Relaxed structures: WMo5Cr2N8

In WMo5Cr2N8, every Mo atom was replaced by Hf or Ta. Each began in the structure of WMo5Cr2N8, and the atoms and the lattice relaxed within its symmetry.

WTa5Cr2N8 (Cm), held on the lattice of WMo5Cr2N8, spin-polarized, relaxed in PBEsol:
{"group": "Cm", "cell": {"a": 9.732, "b": 5.613, "c": 5.51, "beta": 90.17}, "sites": [["Cr", "4b", 0.2501, 0.2512, 0.4909], ["N", "2a", 0.17, 0, 0.2529], ["N", "2a", 0.1704, 0.5, 0.2535], ["N", "2a", 0.3293, 0, 0.7279], ["N", "2a", 0.3303, 0.5, 0.7293], ["N", "4b", 0.086, 0.2493, 0.7342], ["N", "4b", 0.414, 0.2511, 0.2475], ["Ta", "2a", 0, 0, 0.4908], ["Ta", "2a", 0.4999, 0, 0.4909], ["Ta", "2a", 0.5, 0, 0.9909], ["Ta", "4b", 0.25, 0.2499, 0.9909], ["W", "2a", 0.0001, 0, 0.9908]]}
